Relaxed structures: Fe3Ge

Biaxial strain was applied to Fe3Ge in the (0001) plane. Positive strain is tensile. The atoms and the rest of the lattice relaxed, so that the only stress is the imposed one.

Fe3Ge (P63/mmc), spin-polarized, relaxed in PBEsol (VASP):
{"group": "P6_3/mmc", "cell": {"a": 5.058, "c": 4.145}, "sites": [["Fe", "6h", 0.1624, 0.3247, 0.25], ["Ge", "2d", "1/3", "2/3", 0.75]]}

Fe3Ge (P63/mmc), spin-polarized, relaxed in BEEF-vdW (VASP):
{"group": "P6_3/mmc", "cell": {"a": 5.151, "c": 4.234}, "sites": [["Fe", "6h", 0.1621, 0.3242, 0.25], ["Ge", "2d", "1/3", "2/3", 0.75]]}

Fe3Ge (P63/mmc), spin-polarized, relaxed in LDA (Quantum ESPRESSO):
{"group": "P6_3/mmc", "cell": {"a": 4.991, "c": 4.083}, "sites": [["Fe", "6h", 0.1632, 0.3263, 0.25], ["Ge", "2d", "1/3", "2/3", 0.75]]}

Fe3Ge (P63/mmc), spin-polarized, relaxed in MS2 (VASP):
{"group": "P6_3/mmc", "cell": {"a": 5.083, "c": 4.183}, "sites": [["Fe", "6h", 0.1615, 0.323, 0.25], ["Ge", "2d", "1/3", "2/3", 0.75]]}

Fe3Ge (P63/mmc), -1.2% biaxial strain in the (0001) plane, spin-polarized, relaxed in PBEsol (VASP):
{"group": "P6_3/mmc", "cell": {"a": 4.997, "c": 4.178}, "sites": [["Fe", "6h", 0.1629, 0.3257, 0.25], ["Ge", "2d", "1/3", "2/3", 0.75]]}

Fe3Ge (P63/mmc), -1.2% biaxial strain in the (0001) plane, spin-polarized, relaxed in MS2 (VASP):
{"group": "P6_3/mmc", "cell": {"a": 5.022, "c": 4.211}, "sites": [["Fe", "6h", 0.1619, 0.3237, 0.25], ["Ge", "2d", "1/3", "2/3", 0.75]]}

Fe3Ge (P63/mmc), -2.4% biaxial strain in the (0001) plane, spin-polarized, relaxed in PBEsol (VASP):
{"group": "P6_3/mmc", "cell": {"a": 4.936, "c": 4.211}, "sites": [["Fe", "6h", 0.1634, 0.3269, 0.25], ["Ge", "2d", "1/3", "2/3", 0.75]]}

Fe3Ge (P63/mmc), -2.4% biaxial strain in the (0001) plane, spin-polarized, relaxed in MS2 (VASP):
{"group": "P6_3/mmc", "cell": {"a": 4.961, "c": 4.238}, "sites": [["Fe", "6h", 0.1624, 0.3247, 0.25], ["Ge", "2d", "1/3", "2/3", 0.75]]}

Fe3Ge (P63/mmc), -3.6% biaxial strain in the (0001) plane, spin-polarized, relaxed in PBEsol (VASP):
{"group": "P6_3/mmc", "cell": {"a": 4.876, "c": 4.238}, "sites": [["Fe", "6h", 0.1644, 0.3287, 0.25], ["Ge", "2d", "1/3", "2/3", 0.75]]}

Fe3Ge (P63/mmc), -3.6% biaxial strain in the (0001) plane, spin-polarized, relaxed in BEEF-vdW (VASP):
{"group": "P6_3/mmc", "cell": {"a": 4.966, "c": 4.322}, "sites": [["Fe", "6h", 0.1634, 0.3268, 0.25], ["Ge", "2d", "1/3", "2/3", 0.75]]}

Fe3Ge (P63/mmc), -3.6% biaxial strain in the (0001) plane, spin-polarized, relaxed in LDA (Quantum ESPRESSO):
{"group": "P6_3/mmc", "cell": {"a": 4.811, "c": 4.176}, "sites": [["Fe", "6h", 0.1652, 0.3304, 0.25], ["Ge", "2d", "1/3", "2/3", 0.75]]}

Fe3Ge (P63/mmc), -3.6% biaxial strain in the (0001) plane, spin-polarized, relaxed in MS2 (VASP):
{"group": "P6_3/mmc", "cell": {"a": 4.9, "c": 4.265}, "sites": [["Fe", "6h", 0.1628, 0.3257, 0.25], ["Ge", "2d", "1/3", "2/3", 0.75]]}

Fe3Ge (P63/mmc), -3.6% biaxial strain in the (0001) plane, other dimensions held, spin-polarized, relaxed in PBEsol (VASP):
{"group": "P6_3/mmc", "cell": {"a": 4.876, "c": 4.145}, "sites": [["Fe", "6h", 0.1646, 0.3292, 0.25], ["Ge", "2d", "1/3", "2/3", 0.75]]}

Fe3Ge (P63/mmc), -3.6% biaxial strain in the (0001) plane, other dimensions held, spin-polarized, relaxed in MS2 (VASP):
{"group": "P6_3/mmc", "cell": {"a": 4.9, "c": 4.183}, "sites": [["Fe", "6h", 0.1629, 0.3258, 0.25], ["Ge", "2d", "1/3", "2/3", 0.75]]}
